Relaxed structures: Ba2Ag3ZnAl4

One point defect at a time was put into Ba2Ag3ZnAl4: Al vacancy (site 1 of 3); Zn-on-Al antisite (site 3 of 3); Ba interstitial. The perfect cell has 30 atoms. Its lattice was held, and the atoms relaxed.

Ba2Ag3ZnAl4 (P-4m2), relaxed in r2SCAN:
{"group": "P-4m2", "cell": {"a": 4.58, "c": 11.196}, "sites": [["Ag", "1a", 0, 0, 0], ["Ag", "2g", 0, 0.5, 0.3726], ["Al", "1c", 0.5, 0.5, 0.5], ["Al", "1d", 0, 0, 0.5], ["Al", "2g", 0, 0.5, 0.1198], ["Ba", "2g", 0, 0.5, 0.7529], ["Zn", "1b", 0.5, 0.5, 0]]}

A neutral Al vacancy (site 1 of 3) in Ba2Ag3ZnAl4 (P-4m2), 30-atom cell, relaxed in r2SCAN:
{"group": "C222", "cell": {"a": 6.477, "b": 19.43, "c": 11.196}, "sites": [["Ag", "2a", 0, 0, 0], ["Ag", "4g", 0, 0.3447, 0], ["Ag", "4k", 0.25, 0.25, 0.3519], ["Ag", "8l", 0.2415, 0.0903, 0.6179], ["Al", "2d", 0, 0, 0.5], ["Al", "4h", 0, 0.1786, 0.5], ["Al", "4h", 0, 0.3218, 0.5], ["Al", "4k", 0.25, 0.25, 0.1032], ["Al", "8l", 0.2434, 0.0778, 0.8703], ["Ba", "4k", 0.25, 0.25, 0.7679], ["Ba", "8l", 0.2412, 0.4175, 0.2611], ["Zn", "2b", 0, 0.5, 0], ["Zn", "4g", 0, 0.1553, 0]]}

A neutral Al vacancy (site 1 of 3) in Ba2Ag3ZnAl4 (P-4m2), 30-atom cell, relaxed in PBEsol:
{"group": "C222", "cell": {"a": 6.426, "b": 19.278, "c": 10.948}, "sites": [["Ag", "2a", 0, 0, 0], ["Ag", "4g", 0, 0.3456, 0], ["Ag", "4k", 0.25, 0.25, 0.3511], ["Ag", "8l", 0.2447, 0.0894, 0.6167], ["Al", "2d", 0, 0, 0.5], ["Al", "4h", 0, 0.1778, 0.5], ["Al", "4h", 0, 0.3222, 0.5], ["Al", "4k", 0.25, 0.25, 0.1038], ["Al", "8l", 0.2441, 0.0773, 0.8659], ["Ba", "4k", 0.25, 0.25, 0.7687], ["Ba", "8l", 0.2416, 0.4172, 0.2619], ["Zn", "2b", 0, 0.5, 0], ["Zn", "4g", 0, 0.1541, 0]]}

A neutral Zn-on-Al antisite (site 3 of 3) in Ba2Ag3ZnAl4 (P-4m2), 30-atom cell, relaxed in r2SCAN:
30
Lattice="4.5797 4.5797 0 -4.5797 9.1594 0 0 0 11.1963" pbc="T T T"
Ag 0.014 4.846 0.062
Zn 2.065 6.849 0.053
Zn -2.065 11.469 0.053
Ag -0.014 13.473 0.062
Al 2.289 9.131 1.301
Al -2.289 9.188 1.301
Al 2.29 4.58 1.365
Ba 0 2.29 2.795
Ba -0.079 6.934 2.762
Ba 0.079 11.384 2.762
Ag 2.29 4.58 4.078
Ag -2.281 4.568 4.219
Ag -2.299 9.171 4.219
Al 0.048 4.804 5.555
Al 2.064 6.826 5.553
Al -2.064 11.493 5.553
Al -0.048 13.515 5.555
Al -2.29 6.87 5.661
Al 0 9.159 5.657
Ag 0 2.29 6.387
Ag -0.068 6.944 7.105
Ag 0.068 11.375 7.105
Ba -2.1 4.414 8.428
Ba -2.48 9.325 8.428
Ba 2.29 4.58 8.468
Al -0.097 7.02 9.727
Al 0.097 11.299 9.727
Zn 0 2.29 10.473
Zn -2.29 6.87 11.161
Ag 0 9.159 11.174

A neutral Zn-on-Al antisite (site 3 of 3) in Ba2Ag3ZnAl4 (P-4m2), 30-atom cell, relaxed in PBEsol:
30
Lattice="4.544 4.544 0 -4.544 9.0879 0 0 0 10.9484" pbc="T T T"
Ag -0.101 4.748 0.024
Zn 2.105 6.911 0.017
Zn -2.105 11.265 0.017
Ag 0.101 13.428 0.024
Al 2.272 4.544 1.196
Al -2.206 9.057 1.407
Al 2.206 9.119 1.407
Ba 0 2.272 2.569
Ba -0.016 6.818 2.768
Ba 0.016 11.358 2.768
Ag 2.272 4.544 3.883
Ag -2.223 4.493 4.155
Ag -2.321 9.139 4.155
Al 2.226 2.396 5.459
Al 0.125 4.5 5.456
Al 4.419 4.588 5.456
Al 2.318 6.692 5.459
Al -2.272 6.816 5.505
Al 0 9.088 5.504
Ag 0.029 6.793 6.826
Ag -0.029 11.383 6.826
Ag 0 2.272 6.915
Ba -2.175 4.473 8.194
Ba -2.369 9.159 8.194
Ba 2.272 4.544 8.387
Al -0.075 6.944 9.48
Al 0.075 11.232 9.48
Zn 0 2.272 9.857
Zn -2.272 6.816 10.943
Ag 0 9.088 10.945

A neutral Ba interstitial in Ba2Ag3ZnAl4 (P-4m2), 30-atom cell, relaxed in r2SCAN:
31
Lattice="4.5797 4.5797 0 -4.5797 9.1594 0 0 0 11.1963" pbc="T T T"
Ag 0.293 4.697 0.084
Zn 1.611 6.935 0.137
Zn 2.421 2.696 0.394
Al -2.302 9.388 1.093
Al -2.125 4.537 1.223
Al 2.489 4.98 1.556
Ba 0.169 11.432 2.602
Ba -0.167 7.039 2.816
Ba 0.276 2.447 2.936
Ag -2.237 4.674 3.975
Ag 2.463 4.75 4.239
Ag -2.186 9.188 4.253
Al 2.066 7.109 5.354
Al -1.888 11.511 5.509
Al 0.142 13.333 5.53
Al 0.053 4.795 5.571
Al -2.391 6.757 5.618
Al 0.15 9.293 5.601
Ag 0.063 2.19 5.994
Ag -0.035 6.942 6.953
Ag -0.015 11.354 7.285
Ba 2.797 5.477 8.198
Ba -2.248 8.885 8.34
Ba 2.303 9.105 8.47
Ba 1.328 2.792 8.731
Al -0.133 6.688 9.599
Al -0.052 11.307 9.898
Al -0.59 2.317 11.092
Zn -2.256 6.938 11.089
Ag 0.017 8.984 11.117
Ag -0.016 13.577 11.121

A neutral Ba interstitial in Ba2Ag3ZnAl4 (P-4m2), 30-atom cell, relaxed in PBEsol:
31
Lattice="4.544 4.544 0 -4.544 9.0879 0 0 0 10.9484" pbc="T T T"
Ag 0.309 4.665 0.066
Zn 1.625 6.892 0.129
Zn 2.38 2.645 0.408
Al -2.117 4.537 1.188
Al -2.313 9.289 1.209
Al 2.486 4.935 1.554
Ba 0.154 11.325 2.536
Ba -0.132 6.952 2.771
Ba 0.231 2.461 2.869
Ag -2.23 4.663 3.882
Ag -2.193 9.11 4.036
Ag 2.437 4.699 4.181
Al 2.071 7.069 5.224
Al 0.098 9.215 5.449
Al -1.886 11.382 5.361
Al 0.151 13.233 5.397
Al 0.042 4.737 5.467
Al -2.359 6.74 5.479
Ag 0.067 2.151 5.874
Ag -0.041 6.914 6.778
Ag -0.005 11.255 7.115
Ba 2.77 5.478 8.013
Ba -2.264 8.831 8.168
Ba 2.292 9.03 8.273
Ba 1.392 2.796 8.519
Al -0.136 6.643 9.36
Al -0.024 11.185 9.693
Al -0.543 2.289 10.819
Zn -2.219 6.924 10.878
Ag -0.035 8.885 10.899
Ag -0.009 13.453 10.878
